Relaxed structures: LaSb

In LaSb, every Sb atom was replaced by P or Bi. Each began in the structure of LaSb, and the atoms and the lattice relaxed within its symmetry.

LaSb (P4/mmm), relaxed in r2SCAN (VASP):
{"group": "P4/mmm", "cell": {"a": 4.192, "c": 3.471}, "sites": [["La", "1a", 0, 0, 0], ["Sb", "1d", 0.5, 0.5, 0.5]]}

LaSb (P4/mmm), relaxed in PBEsol (VASP):
{"group": "P4/mmm", "cell": {"a": 4.123, "c": 3.411}, "sites": [["La", "1a", 0, 0, 0], ["Sb", "1d", 0.5, 0.5, 0.5]]}

LaSb (P4/mmm), relaxed in PBEsol+D3 (GPAW):
{"group": "P4/mmm", "cell": {"a": 4.093, "c": 3.361}, "sites": [["La", "1a", 0, 0, 0], ["Sb", "1d", 0.5, 0.5, 0.5]]}

LaSb (P4/mmm), relaxed in N12 (VASP):
{"group": "P4/mmm", "cell": {"a": 4.095, "c": 3.424}, "sites": [["La", "1a", 0, 0, 0], ["Sb", "1d", 0.5, 0.5, 0.5]]}

LaSb (P4/mmm), relaxed in SCAN (GPAW):
{"group": "P4/mmm", "cell": {"a": 4.174, "c": 3.443}, "sites": [["La", "1a", 0, 0, 0], ["Sb", "1d", 0.5, 0.5, 0.5]]}

LaSb (P4/mmm), relaxed in HSE06 (VASP):
{"group": "P4/mmm", "cell": {"a": 4.19, "c": 3.429}, "sites": [["La", "1a", 0, 0, 0], ["Sb", "1d", 0.5, 0.5, 0.5]]}

LaP (started in Pm-3m), unstable to distortion according to a learned potential, relaxed in PBEsol+D3 (GPAW):
{"group": "P4/mmm", "cell": {"a": 3.566, "c": 3.574}, "sites": [["La", "1a", 0, 0, 0], ["P", "1d", 0.5, 0.5, 0.5]]}

LaP (started in Pm-3m), unstable to distortion according to a learned potential, relaxed in N12 (VASP):
{"group": "P4/mmm", "cell": {"a": 3.559, "c": 3.56}, "sites": [["La", "1a", 0, 0, 0], ["P", "1d", 0.5, 0.5, 0.5]]}

LaP (Pm-3m), unstable to distortion according to a learned potential, relaxed in SCAN (GPAW):
{"group": "Pm-3m", "cell": {"a": 3.646}, "sites": [["La", "1a", 0, 0, 0], ["P", "1b", 0.5, 0.5, 0.5]]}

LaP (started in Pm-3m), unstable to distortion according to a learned potential, relaxed in HSE06 (VASP):
{"group": "P4/mmm", "cell": {"a": 3.633, "c": 3.636}, "sites": [["La", "1a", 0, 0, 0], ["P", "1d", 0.5, 0.5, 0.5]]}

LaBi (P4/mmm), relaxed in r2SCAN (VASP):
{"group": "P4/mmm", "cell": {"a": 4.283, "c": 3.535}, "sites": [["Bi", "1d", 0.5, 0.5, 0.5], ["La", "1a", 0, 0, 0]]}

LaBi (P4/mmm), relaxed in PBEsol (VASP):
{"group": "P4/mmm", "cell": {"a": 4.215, "c": 3.479}, "sites": [["Bi", "1d", 0.5, 0.5, 0.5], ["La", "1a", 0, 0, 0]]}

LaBi (P4/mmm), relaxed in PBEsol+D3 (GPAW):
{"group": "P4/mmm", "cell": {"a": 4.185, "c": 3.427}, "sites": [["Bi", "1d", 0.5, 0.5, 0.5], ["La", "1a", 0, 0, 0]]}

LaBi (P4/mmm), relaxed in N12 (VASP):
{"group": "P4/mmm", "cell": {"a": 4.221, "c": 3.52}, "sites": [["Bi", "1d", 0.5, 0.5, 0.5], ["La", "1a", 0, 0, 0]]}

LaBi (P4/mmm), relaxed in SCAN (GPAW):
{"group": "P4/mmm", "cell": {"a": 4.259, "c": 3.516}, "sites": [["Bi", "1d", 0.5, 0.5, 0.5], ["La", "1a", 0, 0, 0]]}

LaBi (P4/mmm), relaxed in HSE06 (VASP):
{"group": "P4/mmm", "cell": {"a": 4.282, "c": 3.498}, "sites": [["Bi", "1d", 0.5, 0.5, 0.5], ["La", "1a", 0, 0, 0]]}

LaBi (P4/mmm), held on the lattice of LaSb, relaxed in r2SCAN (VASP):
{"group": "P4/mmm", "cell": {"a": 4.192, "c": 3.471}, "sites": [["Bi", "1d", 0.5, 0.5, 0.5], ["La", "1a", 0, 0, 0]]}

LaBi (P4/mmm), held on the lattice of LaSb, relaxed in PBEsol (VASP):
{"group": "P4/mmm", "cell": {"a": 4.123, "c": 3.411}, "sites": [["Bi", "1d", 0.5, 0.5, 0.5], ["La", "1a", 0, 0, 0]]}

LaBi (P4/mmm), held on the lattice of LaSb, relaxed in PBEsol+D3 (GPAW):
{"group": "P4/mmm", "cell": {"a": 4.093, "c": 3.361}, "sites": [["Bi", "1d", 0.5, 0.5, 0.5], ["La", "1a", 0, 0, 0]]}

LaBi (P4/mmm), held on the lattice of LaSb, relaxed in N12 (VASP):
{"group": "P4/mmm", "cell": {"a": 4.095, "c": 3.424}, "sites": [["Bi", "1d", 0.5, 0.5, 0.5], ["La", "1a", 0, 0, 0]]}

LaBi (P4/mmm), held on the lattice of LaSb, relaxed in SCAN (GPAW):
{"group": "P4/mmm", "cell": {"a": 4.174, "c": 3.443}, "sites": [["Bi", "1d", 0.5, 0.5, 0.5], ["La", "1a", 0, 0, 0]]}

LaBi (P4/mmm), held on the lattice of LaSb, relaxed in HSE06 (VASP):
{"group": "P4/mmm", "cell": {"a": 4.19, "c": 3.43}, "sites": [["Bi", "1d", 0.5, 0.5, 0.5], ["La", "1a", 0, 0, 0]]}
